Relaxed structures: Li2BaSiSSe3

In Li2BaSiSSe3, one S atom in 8 was replaced by Cl, As or Te. All runs used one cell of 64 atoms, in which the atoms and the lattice relaxed.

Li2BaSiSSe3 (Cm), relaxed in r2SCAN+D3(BJ):
{"group": "Cm", "cell": {"a": 8.225, "b": 9.727, "c": 6.253, "beta": 130.14}, "sites": [["Ba", "2a", 0.4896, 0, 0.4925], ["Li", "4b", 0.0027, 0.2421, 0.0005], ["S", "2a", 0.0232, 0, 0.878], ["Se", "2a", 0.1495, 0.5, 0.1228], ["Se", "4b", 0.1531, 0.1908, 0.5095], ["Si", "2a", 0.497, 0.5, 0.517]]}

As substituting for S in Li2BaSiSSe3 (Cm), 1 in 8, spin-polarized, relaxed in HSE06:
64
Lattice="-8.2328 0 9.6359 8.476 0 9.6395 8.3544 9.7424 0.0018" pbc="T T T"
Ba 2.073 0 2.378
Se 3.37 3.022 2.442
Ba 6.23 4.886 2.371
Se 7.513 7.904 2.45
S -3.427 0 4.208
S 0.781 4.853 4.222
Li 4.326 2.37 4.767
Li 0.056 2.514 4.827
Li 8.411 7.229 4.828
Li 4.23 7.375 4.812
Se 0.793 0 5.408
Se 4.995 4.905 5.424
Ba -2.132 0 7.146
Si 2.192 0 7.203
Ba 6.311 0 7.2
Se 3.52 1.858 7.165
Ba 2.13 4.842 7.196
Ba 10.485 4.9 7.197
Se 11.875 7.885 7.167
Se -0.761 3 7.304
Se 7.602 3.045 7.277
Si 6.265 4.889 7.313
Se 7.593 6.742 7.306
Se 3.399 7.891 7.27
S -3.348 4.873 9.029
S 5.007 4.869 9.031
S -7.517 0 9.056
As 0.907 0 9.109
Li 8.474 2.347 9.642
Li -4.04 2.52 9.63
Li 4.262 2.505 9.61
Li 4.315 7.222 9.632
Li 12.617 7.237 9.612
Li 0.119 7.396 9.64
Li 0.125 2.449 9.723
Li 8.48 7.293 9.725
Se -3.28 0 10.235
Se 4.993 0 10.247
Se 9.219 4.833 10.255
Se 0.864 4.909 10.253
Ba 6.352 4.856 12.008
Si -2.029 0 12.137
Ba 2.173 0 12.132
Si 6.295 0 12.115
Se 7.635 1.839 12.088
Se -0.716 1.862 12.149
Se 3.465 3.029 12.084
Si 2.147 4.885 12.133
Si 10.502 4.857 12.135
Se 3.492 6.721 12.08
Se 11.82 6.713 12.085
Se 7.639 7.881 12.151
S -3.294 0 13.84
S 0.902 4.889 13.859
Li 4.448 7.372 14.404
Li 4.352 2.367 14.45
Li 0.175 2.545 14.485
Li 8.53 7.198 14.487
Se 0.899 0 15.101
Se 5.117 4.837 15.061
Se 3.521 1.851 16.908
Se 7.724 6.698 16.915
Si 2.195 0 16.965
Si 6.387 4.853 16.95

As substituting for S in Li2BaSiSSe3 (Cm), 1 in 8, spin-polarized, relaxed in PBEsol:
64
Lattice="-8.026 0 9.6021 8.2361 0 9.5827 8.1311 9.7161 -0.0097" pbc="T T T"
Ba 2.014 0 2.354
Se 3.296 2.994 2.427
Ba 6.063 4.877 2.361
Se 7.335 7.86 2.418
S -3.351 0 4.216
S 0.719 4.844 4.217
Li 4.218 2.365 4.743
Li 0.077 2.498 4.797
Li 8.208 7.218 4.787
Li 4.134 7.367 4.792
Se 0.738 0 5.319
Se 4.831 4.883 5.374
Ba -2.037 0 7.137
Se 3.393 1.874 7.132
Se 11.524 7.842 7.123
Si 2.065 0 7.179
Ba 6.119 0 7.169
Se 7.409 3.007 7.231
Ba 2.063 4.84 7.164
Ba 10.194 4.876 7.154
Se 3.326 7.851 7.229
Se -0.728 2.978 7.266
Si 6.088 4.866 7.277
Se 7.404 6.739 7.256
S -7.359 0 9.032
S -3.297 4.865 9.015
S 4.834 4.851 9.005
As 0.803 0 9.089
Li 8.249 2.338 9.584
Li -3.924 2.512 9.591
Li 4.119 2.49 9.563
Li 4.207 7.205 9.581
Li 12.25 7.226 9.554
Li 0.118 7.378 9.593
Li 0.093 2.457 9.683
Li 8.224 7.259 9.673
Se -3.236 0 10.168
Se 4.82 0 10.169
Se 8.936 4.818 10.169
Se 0.805 4.898 10.179
Si 6.116 0 12.049
Se 7.44 1.856 12.01
Se 3.377 3 12.028
Ba 6.168 4.839 11.953
Se 3.401 6.722 12.019
Se 11.508 6.716 12.018
Si -1.998 0 12.084
Ba 2.105 0 12.051
Se -0.697 1.876 12.088
Si 10.202 4.847 12.067
Si 2.071 4.869 12.077
Se 7.434 7.84 12.078
S -3.251 0 13.805
S 0.824 4.872 13.81
Li 4.323 7.351 14.336
Li 4.239 2.349 14.384
Li 0.182 2.525 14.418
Li 8.313 7.191 14.408
Se 0.83 0 14.999
Se 4.936 4.833 14.966
Se 3.431 1.865 16.822
Se 7.514 6.709 16.823
Si 2.116 0 16.878
Si 6.193 4.85 16.869

As substituting for S in Li2BaSiSSe3 (Cm), 1 in 8, spin-polarized, relaxed in r2SCAN:
64
Lattice="-8.2107 0 9.6636 8.4519 0 9.6661 8.3313 9.7794 0.0012" pbc="T T T"
Ba 2.067 0 2.382
Se 3.356 3.032 2.45
Ba 6.214 4.905 2.379
Se 7.491 7.932 2.455
S -3.414 0 4.223
S 0.776 4.873 4.233
Li 4.316 2.383 4.781
Li 0.059 2.52 4.839
Li 8.39 7.259 4.84
Li 4.22 7.403 4.828
Se 0.791 0 5.415
Se 4.984 4.923 5.436
Ba -2.116 0 7.171
Si 2.177 0 7.225
Ba 6.294 0 7.22
Se 3.502 1.866 7.186
Ba 2.124 4.862 7.217
Ba 10.456 4.917 7.218
Se 11.834 7.913 7.187
Se -0.762 3.011 7.323
Se 7.578 3.052 7.297
Si 6.247 4.905 7.334
Se 7.57 6.768 7.324
Se 3.389 7.919 7.292
S -7.498 0 9.08
As 0.903 0 9.135
S -3.339 4.893 9.056
S 4.993 4.887 9.057
Li 4.25 2.511 9.639
Li 12.581 7.268 9.64
Li 8.453 2.36 9.668
Li -4.027 2.527 9.66
Li 4.305 7.252 9.661
Li 0.122 7.419 9.667
Li 0.122 2.456 9.751
Li 8.453 7.324 9.752
Se -3.268 0 10.261
Se 4.983 0 10.271
Se 0.864 4.924 10.278
Se 9.195 4.856 10.279
Ba 6.334 4.874 12.044
Si 6.278 0 12.149
Se 7.612 1.848 12.119
Se 3.452 3.038 12.121
Se 3.477 6.747 12.115
Se 11.784 6.741 12.122
Si -2.027 0 12.175
Ba 2.162 0 12.156
Se -0.721 1.871 12.187
Si 2.14 4.902 12.167
Si 10.471 4.878 12.168
Se 7.61 7.908 12.188
S -3.29 0 13.881
S 0.897 4.907 13.898
Li 4.437 7.397 14.446
Li 4.341 2.376 14.493
Li 0.181 2.549 14.526
Li 8.512 7.23 14.528
Se 0.902 0 15.138
Se 5.105 4.856 15.101
Si 2.19 0 17.012
Se 3.509 1.86 16.957
Si 6.368 4.874 16.998
Se 7.699 6.727 16.962

As substituting for S in Li2BaSiSSe3 (Cm), 1 in 8, spin-polarized, relaxed in r2SCAN+D3(BJ):
64
Lattice="-8.1204 0 9.6036 8.3547 0 9.6024 8.2376 9.7256 -0.0006" pbc="T T T"
Ba 2.042 0 2.365
Se 3.323 3.005 2.435
Ba 6.143 4.879 2.361
Se 7.411 7.879 2.436
S -3.387 0 4.204
S 0.754 4.846 4.214
Li 4.277 2.373 4.751
Li 0.061 2.504 4.809
Li 8.298 7.221 4.809
Li 4.176 7.363 4.798
Se 0.771 0 5.367
Se 4.922 4.897 5.388
Ba -2.088 0 7.129
Se 3.461 1.866 7.139
Se 11.699 7.86 7.139
Si 2.145 0 7.178
Ba 6.221 0 7.173
Se 7.496 3.025 7.249
Ba 2.098 4.836 7.168
Ba 10.335 4.889 7.168
Se 3.354 7.866 7.246
Se -0.749 2.987 7.278
Si 6.175 4.877 7.286
Se 7.489 6.739 7.278
S -7.426 0 9.032
S -3.314 4.867 9.008
S 4.923 4.859 9.007
As 0.877 0 9.086
Li 8.361 2.348 9.605
Li -3.978 2.511 9.6
Li 4.198 2.496 9.576
Li 4.26 7.214 9.6
Li 12.436 7.229 9.576
Li 0.123 7.378 9.606
Li 0.119 2.445 9.689
Li 8.356 7.281 9.688
Se -3.238 0 10.186
Se 4.917 0 10.191
Se 9.085 4.827 10.199
Se 0.848 4.898 10.2
Se 7.529 1.847 12.039
Se 3.415 3.012 12.043
Ba 6.26 4.847 11.964
Se 3.44 6.72 12.038
Se 11.653 6.714 12.042
Si -2.007 0 12.099
Ba 2.135 0 12.073
Si 6.204 0 12.069
Se -0.711 1.871 12.11
Si 2.112 4.875 12.089
Si 10.35 4.85 12.089
Se 7.527 7.855 12.11
S -3.265 0 13.804
S 0.872 4.879 13.817
Li 4.293 2.362 14.401
Li 0.185 2.531 14.435
Li 8.423 7.194 14.435
Li 4.394 7.353 14.354
Se 0.885 0 15.03
Se 5.04 4.828 14.991
Se 3.472 1.86 16.849
Si 2.162 0 16.904
Si 6.292 4.848 16.889
Se 7.613 6.701 16.852

Te substituting for S in Li2BaSiSSe3 (Cm), 1 in 8, relaxed in PBEsol:
64
Lattice="-8.0493 0 9.6288 8.261 0 9.6101 8.1551 9.7248 -0.0093" pbc="T T T"
Se 3.312 2.998 2.427
Ba 6.079 4.885 2.372
Se 7.367 7.866 2.427
Si 1.978 4.847 2.494
S -3.327 0 4.234
S 0.729 4.849 4.227
Li 4.246 2.369 4.739
Li 0.07 2.51 4.811
Li 8.226 7.215 4.802
Li 4.164 7.362 4.809
Se 0.761 0 5.316
Se 4.834 4.885 5.383
Si 2.158 0 7.107
Se 3.441 1.884 7.127
Se 11.596 7.841 7.118
Ba -2.058 0 7.155
Ba 6.148 0 7.196
Ba 2.063 4.846 7.182
Ba 10.218 4.879 7.173
Se 3.33 7.858 7.247
Se -0.739 3 7.281
Se 7.427 3.007 7.25
Si 6.098 4.863 7.283
Se 7.416 6.725 7.272
S 4.848 4.848 9.019
S -3.307 4.877 9.028
S -7.375 0 9.063
Te 0.773 0 9.155
Li 8.264 2.334 9.612
Li -3.949 2.52 9.612
Li 4.131 2.486 9.595
Li 4.207 7.205 9.603
Li 12.286 7.238 9.586
Li 0.109 7.391 9.621
Li -0.004 2.55 9.726
Li 8.151 7.175 9.716
Se -3.247 0 10.201
Se 4.847 0 10.212
Se 8.969 4.803 10.205
Se 0.814 4.922 10.214
Ba -6.02 0 11.98
Se 7.472 1.858 12.047
Ba 6.185 4.84 11.991
Se 3.418 6.727 12.047
Si -2.008 0 12.12
Si 6.153 0 12.082
Se -0.701 1.877 12.139
Se 3.394 3.01 12.063
Si 2.083 4.878 12.113
Se 11.549 6.715 12.054
Se 7.454 7.848 12.13
Ba 2.168 0 12.178
S -3.263 0 13.838
S 0.835 4.875 13.846
Li 4.269 2.363 14.429
Li 4.351 7.356 14.359
Li 0.167 2.533 14.465
Li 8.322 7.192 14.456
Se 4.939 4.84 15.002
Se 0.82 0 15.065
Si 2.12 0 16.933
Se 3.435 1.866 16.866
Si 6.204 4.862 16.902
Se 7.533 6.718 16.87

Te substituting for S in Li2BaSiSSe3 (Cm), 1 in 8, relaxed in r2SCAN:
64
Lattice="-8.2261 0 9.6982 8.4619 0 9.6956 8.344 9.7978 -0.0013" pbc="T T T"
Ba 6.22 4.922 2.395
Se 3.365 3.041 2.451
Se 7.517 7.944 2.455
S -3.373 0 4.245
S 0.782 4.886 4.243
Li 4.321 2.385 4.781
Li 0.07 2.529 4.844
Li 8.414 7.269 4.843
Li 4.255 7.412 4.854
Se 0.82 0 5.376
Se 4.98 4.92 5.452
Ba -2.092 0 7.216
Si 2.218 0 7.166
Se 3.507 1.877 7.19
Ba 2.12 4.883 7.24
Ba 10.464 4.915 7.239
Se 11.851 7.921 7.189
Ba 6.301 0 7.25
Se -0.77 3.046 7.335
Se 7.585 3.047 7.316
Si 6.25 4.897 7.346
Se 7.574 6.752 7.333
Se 3.395 7.938 7.313
S -7.505 0 9.109
S -3.343 4.912 9.079
S 5.001 4.886 9.078
Te 0.827 0 9.214
Li 8.457 2.356 9.696
Li -4.042 2.537 9.687
Li 4.24 2.504 9.678
Li 4.302 7.26 9.686
Li 12.584 7.294 9.677
Li 0.113 7.442 9.698
Li 0.005 2.564 9.803
Li 8.349 7.233 9.801
Se -3.287 0 10.305
Se 5.007 0 10.315
Se 9.211 4.849 10.317
Se 0.867 4.949 10.318
Ba -6.146 0 12.065
Ba 6.338 4.876 12.092
Se 3.483 6.757 12.148
Si -2.044 0 12.219
Si 6.31 0 12.185
Se -0.733 1.872 12.238
Se 7.635 1.854 12.152
Se 3.465 3.052 12.167
Si 2.145 4.912 12.21
Si 10.489 4.886 12.209
Se 11.809 6.746 12.166
Se 7.611 7.926 12.237
Ba 2.237 0 12.277
S -3.301 0 13.93
S 0.9 4.912 13.94
Li 4.439 7.413 14.478
Li 4.373 2.386 14.551
Li 0.168 2.552 14.577
Li 8.512 7.246 14.576
Se 5.098 4.878 15.149
Se 0.886 0 15.207
Se 3.513 1.86 17.01
Si 6.367 4.9 17.043
Se 7.703 6.751 17.013
Si 2.191 0 17.07

Te substituting for S in Li2BaSiSSe3 (Cm), 1 in 8, relaxed in r2SCAN+D3(BJ):
64
Lattice="-8.1363 0 9.6392 8.3645 0 9.6325 8.2504 9.7409 -0.0034" pbc="T T T"
Se 3.332 3.014 2.435
Ba 6.151 4.894 2.375
Se 7.438 7.889 2.437
Si 2.003 4.858 2.498
S -3.341 0 4.228
S 0.76 4.857 4.225
Li 4.283 2.374 4.75
Li 0.069 2.512 4.816
Li 8.32 7.229 4.813
Li 4.211 7.369 4.823
Se 0.8 0 5.335
Se 4.918 4.893 5.404
Si 2.19 0 7.119
Se 3.469 1.875 7.141
Se 11.72 7.866 7.138
Ba -2.071 0 7.168
Ba 6.227 0 7.206
Ba 2.093 4.854 7.192
Ba 10.343 4.887 7.189
Se -0.759 3.018 7.289
Se 7.503 3.021 7.27
Si 6.176 4.87 7.298
Se 7.492 6.723 7.286
Se 3.36 7.882 7.266
S -3.319 4.884 9.032
S 4.932 4.857 9.029
S -7.434 0 9.064
Te 0.807 0 9.166
Li 8.363 2.344 9.634
Li -3.996 2.521 9.628
Li 4.185 2.487 9.615
Li 4.255 7.22 9.625
Li 12.435 7.254 9.612
Li 0.113 7.397 9.638
Li 0.001 2.55 9.741
Li 8.252 7.191 9.738
Se -3.257 0 10.229
Se 4.939 0 10.238
Se 9.102 4.82 10.238
Se 0.852 4.921 10.241
Ba -6.081 0 11.991
Ba 6.265 4.847 12.011
Si -2.023 0 12.144
Si 6.236 0 12.104
Se 7.552 1.852 12.073
Se 3.428 3.024 12.089
Si 2.117 4.883 12.134
Se 3.446 6.726 12.071
Se 11.678 6.717 12.086
Ba 2.206 0 12.202
Se -0.72 1.872 12.164
Se 7.53 7.869 12.161
S -3.275 0 13.852
S 0.874 4.884 13.861
Li 4.397 7.367 14.386
Li 4.325 2.372 14.459
Li 0.17 2.535 14.49
Li 8.42 7.205 14.486
Se 5.032 4.848 15.04
Se 0.865 0 15.103
Se 3.474 1.859 16.902
Si 6.29 4.871 16.934
Se 7.617 6.72 16.905
Si 2.16 0 16.963
